Relaxed structures: LaPdGeP

One point defect at a time was put into LaPdGeP: P vacancy; La vacancy. The perfect cell has 32 atoms. Its lattice was held, and the atoms relaxed.

LaPdGeP (P4/nmm), relaxed in r2SCAN+rVV10 (our DFT code):
{"group": "P4/nmm", "origin": 2, "cell": {"a": 4.204, "c": 9.604}, "sites": [["Ge", "2c", 0.25, 0.25, 0.8621], ["La", "2c", 0.25, 0.25, 0.3123], ["P", "2c", 0.25, 0.25, 0.6226], ["Pd", "2a", 0.25, 0.75, 0]]}

LaPdGeP (P4/nmm), relaxed in optB88-vdW (CP2K):
{"group": "P4/nmm", "origin": 2, "cell": {"a": 4.253, "c": 9.738}, "sites": [["Ge", "2c", 0.25, 0.25, 0.8612], ["La", "2c", 0.25, 0.25, 0.3136], ["P", "2c", 0.25, 0.25, 0.6212], ["Pd", "2a", 0.25, 0.75, 0]]}

A neutral P vacancy in LaPdGeP (P4/nmm), 32-atom cell, relaxed in r2SCAN (our DFT code):
{"group": "I4mm", "cell": {"a": 8.444, "c": 19.296}, "sites": [["Ge", "2a", 0, 0, 0.4147], ["Ge", "2a", 0, 0, 0.9346], ["Ge", "4b", 0, 0.5, 0.4339], ["Ge", "8c", 0.247, 0.247, 0.5682], ["La", "2a", 0, 0, 0.1462], ["La", "2a", 0, 0, 0.66], ["La", "4b", 0, 0.5, 0.1584], ["La", "8c", 0.2455, 0.2455, 0.8462], ["P", "2a", 0, 0, 0.8138], ["P", "4b", 0, 0.5, 0.3141], ["P", "8c", 0.246, 0.246, 0.1896], ["Pd", "8d", 0, 0.241, 0.4964], ["Pd", "8d", 0, 0.2521, 0.0017]]}

A neutral P vacancy in LaPdGeP (P4/nmm), 32-atom cell, relaxed in PBEsol (our DFT code):
{"group": "I4mm", "cell": {"a": 8.33, "c": 19.079}, "sites": [["Ge", "2a", 0, 0, 0.414], ["Ge", "2a", 0, 0, 0.9331], ["Ge", "4b", 0, 0.5, 0.4317], ["Ge", "8c", 0.247, 0.247, 0.5698], ["La", "2a", 0, 0, 0.1469], ["La", "2a", 0, 0, 0.6594], ["La", "4b", 0, 0.5, 0.1578], ["La", "8c", 0.2456, 0.2456, 0.8463], ["P", "2a", 0, 0, 0.8117], ["P", "4b", 0, 0.5, 0.3114], ["P", "8c", 0.2462, 0.2462, 0.1916], ["Pd", "8d", 0, 0.2416, 0.4965], ["Pd", "8d", 0, 0.2522, 0.0017]]}

A neutral P vacancy in LaPdGeP (P4/nmm), 32-atom cell, relaxed in r2SCAN+rVV10 (our DFT code):
{"group": "I4mm", "cell": {"a": 8.407, "c": 19.208}, "sites": [["Ge", "2a", 0, 0, 0.4141], ["Ge", "2a", 0, 0, 0.934], ["Ge", "4b", 0, 0.5, 0.4337], ["Ge", "8c", 0.2471, 0.2471, 0.5686], ["La", "2a", 0, 0, 0.1469], ["La", "2a", 0, 0, 0.6595], ["La", "4b", 0, 0.5, 0.1574], ["La", "8c", 0.246, 0.246, 0.8465], ["P", "2a", 0, 0, 0.8131], ["P", "4b", 0, 0.5, 0.3135], ["P", "8c", 0.2461, 0.2461, 0.1901], ["Pd", "8d", 0, 0.241, 0.4966], ["Pd", "8d", 0, 0.2518, 0.0017]]}

A neutral P vacancy in LaPdGeP (P4/nmm), 32-atom cell, relaxed in optB88-vdW (CP2K):
{"group": "I4mm", "cell": {"a": 8.507, "c": 19.477}, "sites": [["Ge", "2a", 0, 0, 0.4082], ["Ge", "2a", 0, 0, 0.9352], ["Ge", "4b", 0, 0.5, 0.4336], ["Ge", "8c", 0.2457, 0.2457, 0.5688], ["La", "2a", 0, 0, 0.1476], ["La", "2a", 0, 0, 0.6613], ["La", "4b", 0, 0.5, 0.1589], ["La", "8c", 0.2449, 0.2449, 0.8462], ["P", "2a", 0, 0, 0.8135], ["P", "4b", 0, 0.5, 0.3133], ["P", "8c", 0.2461, 0.2461, 0.191], ["Pd", "8d", 0, 0.2384, 0.4945], ["Pd", "8d", 0, 0.2531, 0.0027]]}

A neutral La vacancy in LaPdGeP (P4/nmm), 32-atom cell, relaxed in r2SCAN (our DFT code):
{"group": "I4mm", "cell": {"a": 8.444, "c": 19.296}, "sites": [["Ge", "2a", 0, 0, 0.4321], ["Ge", "2a", 0, 0, 0.9301], ["Ge", "4b", 0, 0.5, 0.4318], ["Ge", "8c", 0.2474, 0.2474, 0.0706], ["La", "2a", 0, 0, 0.6576], ["La", "4b", 0, 0.5, 0.1594], ["La", "8c", 0.2484, 0.2484, 0.34], ["P", "2a", 0, 0, 0.3134], ["P", "2a", 0, 0, 0.8115], ["P", "4b", 0, 0.5, 0.3126], ["P", "8c", 0.2478, 0.2478, 0.6871], ["Pd", "8d", 0, 0.2492, 0.9989], ["Pd", "8d", 0, 0.2504, 0.5011]]}

A neutral La vacancy in LaPdGeP (P4/nmm), 32-atom cell, relaxed in PBEsol (our DFT code):
{"group": "I4mm", "cell": {"a": 8.33, "c": 19.079}, "sites": [["Ge", "2a", 0, 0, 0.4295], ["Ge", "2a", 0, 0, 0.9284], ["Ge", "4b", 0, 0.5, 0.4302], ["Ge", "8c", 0.247, 0.247, 0.072], ["La", "2a", 0, 0, 0.6568], ["La", "4b", 0, 0.5, 0.1588], ["La", "8c", 0.2487, 0.2487, 0.3413], ["P", "2a", 0, 0, 0.3092], ["P", "2a", 0, 0, 0.8088], ["P", "4b", 0, 0.5, 0.3103], ["P", "8c", 0.2484, 0.2484, 0.6898], ["Pd", "8d", 0, 0.2494, 0.9988], ["Pd", "8d", 0, 0.2499, 0.5011]]}

A neutral La vacancy in LaPdGeP (P4/nmm), 32-atom cell, relaxed in r2SCAN+rVV10 (our DFT code):
{"group": "I4mm", "cell": {"a": 8.407, "c": 19.208}, "sites": [["Ge", "2a", 0, 0, 0.4308], ["Ge", "2a", 0, 0, 0.9295], ["Ge", "4b", 0, 0.5, 0.4317], ["Ge", "8c", 0.2472, 0.2472, 0.071], ["La", "2a", 0, 0, 0.6574], ["La", "4b", 0, 0.5, 0.1587], ["La", "8c", 0.2484, 0.2484, 0.3408], ["P", "2a", 0, 0, 0.3115], ["P", "2a", 0, 0, 0.8107], ["P", "4b", 0, 0.5, 0.3123], ["P", "8c", 0.249, 0.249, 0.6878], ["Pd", "8d", 0, 0.249, 0.999], ["Pd", "8d", 0, 0.2497, 0.5011]]}

A neutral La vacancy in LaPdGeP (P4/nmm), 32-atom cell, relaxed in optB88-vdW (CP2K):
{"group": "I4mm", "cell": {"a": 8.507, "c": 19.477}, "sites": [["Ge", "2a", 0, 0, 0.4312], ["Ge", "2a", 0, 0, 0.9285], ["Ge", "4b", 0, 0.5, 0.431], ["Ge", "8c", 0.2446, 0.2446, 0.0718], ["La", "2a", 0, 0, 0.657], ["La", "4b", 0, 0.5, 0.1595], ["La", "8c", 0.2485, 0.2485, 0.3402], ["P", "2a", 0, 0, 0.3114], ["P", "2a", 0, 0, 0.8095], ["P", "4b", 0, 0.5, 0.3113], ["P", "8c", 0.2477, 0.2477, 0.6886], ["Pd", "8d", 0, 0.2495, 0.998], ["Pd", "8d", 0, 0.2498, 0.502]]}
